Hexagonal CeFe2In3 from first principles

CeFe2In3 was built from CeNi2Al3 (P6/mmm) by replacing Ni by Fe, then replacing Al by In.

Method
The geometry is from PBEsol (our DFT code, 420 eV cutoff) under symmetry constraints. Values from the machine-learned potential PET-OMat-S follow a separate relaxation.

Computing times, on virtual CPUs of a shared AMD EPYC server
Method | k-points | One run
PBEsol (our DFT code) | 8×8×4 | 92 s on 4 CPUs
r2SCAN+SOC (VASP) | 8×8×4 | not given
PET-OMat-S | n/a | under 1 s on 1 CPU
One run is the wall time to compute the 12-atom cell from scratch, at fixed geometry with those k-points, plus any analysis of its bands, orbitals and charges, which differs between methods.

A machine-learned potential finds that this structure, once disturbed, distorts and gains at least 65 meV per atom. Bulk CeFe2In3 was computed with one antiparallel order, which can lower its symmetry. At its relaxed geometry under PBEsol, the parallel order ends about 20 meV per magnetic atom higher, and no other order was tried.

Properties
Property | Method and value
Formation energy (eV/atom) | PET-OMat-S gives 0.081
Volume per atom (Å³) | PET-OMat-S gives 21.36
Bulk modulus (GPa) | PET-OMat-S gives 71

r2SCAN in our DFT code has no result, as it didn't converge within the allowed steps. TM in the program VASP has no result, as it failed a test of convergence.

Stability
At 0 K, PET-OMat-S finds it unstable, with imaginary vibration at the zone centre (down to 72i cm⁻¹). In PBEsol it is unstable against its elements.

Structure
Hexagonal, P6/mmm (No. 191), with a = 5.681 Å, c = 4.283 Å
In 3g (0, 1/2, 1/2)
Fe 2c (1/3, 2/3, 0)
Ce 1a (0, 0, 0)